C6H4F4Br2As2 (P-1)

This crystal was modelled from C6H4F4I2N2 (P-1) by replacing I by Br, then replacing N by As.

We optimised the atoms and lattice with plane-wave HSE06+D3 in VASP, keeping the symmetry. For comparison we relaxed it with r2SCAN+D3(BJ) (our DFT code) and the machine-learned potential PET-MAD-S 1.6+D3(BJ).

Computing times, on virtual CPUs of a shared AMD EPYC server
Method | k-points | One run
HSE06+D3 (VASP) | 3×3×2 | not given
r2SCAN+D3(BJ) (our DFT code) | 4×4×3 | 77 s on 1 CPU
r2SCAN+D3(BJ)-ATM (our DFT code) | 4×4×3 | 32 s on 1 CPU
TASK (VASP) | 4×4×3 | not given
RS-DDH (VASP) | 2×2×2 | not given
HSE06+BSE (VASP) | 5×5×4 | not given
PET-MAD-S 1.6+D3(BJ) | n/a | under 1 s on 1 CPU
One run is the wall time to compute the 18-atom cell from scratch, at fixed geometry with those k-points, plus any analysis of its bands, orbitals and charges, which differs between methods. One run of RS-DDH (VASP) leaves out the run for its permittivity. Semilocal runs correct the energies, forces and stresses of HSE06+D3 (VASP) for a coarse k-mesh, and a single run's time leaves them out. The time of a method with +BSE in its name includes its semilocal bands and screening, but not the run whose gap it borrows.

An atom moved by 1.0 Å as the cell relaxed, so its bonds may not be those that it was built with. The formation energy's elemental references include the Br2 molecule and diamond-cubic C. HSE06+D3 (VASP): In tests on layered crystals, this functional mostly had a layer's own lattice within 1%, but put the layers 2 to 3% too far apart. The HSE06+D3 k-mesh is coarse, which can put its gap about 0.05 eV off.

data_C6H4F4Br2As2
_symmetry_space_group_name_H-M 'P-1'
_symmetry_Int_Tables_number 2
_cell_length_a 6.095
_cell_length_b 6.664
_cell_length_c 8.659
_cell_angle_alpha 111.61
_cell_angle_beta 109.94
_cell_angle_gamma 90.16
loop_
_atom_site_label
_atom_site_fract_x
_atom_site_fract_y
_atom_site_fract_z
H1 0.6684 0.1361 0.5194
H2 0.7975 0.2898 0.3528
C1 0.0289 0.89 0.0071
C2 0.6008 0.2837 0.5095
C3 0.6766 0.373 0.4137
As1 0.3979 0.3795 0.6301
F1 0.2615 0.9066 0.094
F2 0.0296 0.2656 0.1577
Br1 0.1405 0.1919 0.8681

Method | Band gap (eV) | Formation energy (eV/atom) | Volume per atom (Å³) | Bulk modulus (GPa)
HSE06+D3 | 2.86 | n/a | 16.89 | n/a
r2SCAN+D3(BJ) | 2.23 | −0.392 | 16.07 | n/a
PET-MAD-S 1.6+D3(BJ) | n/a | −0.387 | 16.40 | 6

In HSE06+D3 the gap is indirect. The hybrid RS-DDH in the program VASP disagrees on the band gap, giving 4.09 eV. Local-orbital LDA in the program CP2K disagrees on the volume per atom, giving 14.32 Å³. Excitons were added by the Bethe-Salpeter equation (HSE06+BSE, in VASP), on r2SCAN bands moved rigidly to the gap of HSE06+D3. In tests, such excitons' binding energies lay 10 to 90% above those of published calculations. The ions are held still. In a polar crystal their screening weakens the real binding, at times severalfold if it is well under 1 eV. In HSE06+BSE, the lowest direct exciton's binding energy is 1.14 eV. The binding energy counts from the smallest direct gap, and that exciton is dark or weak.

At 0 K, rVV10 in our DFT code finds no imaginary vibration at the zone centre.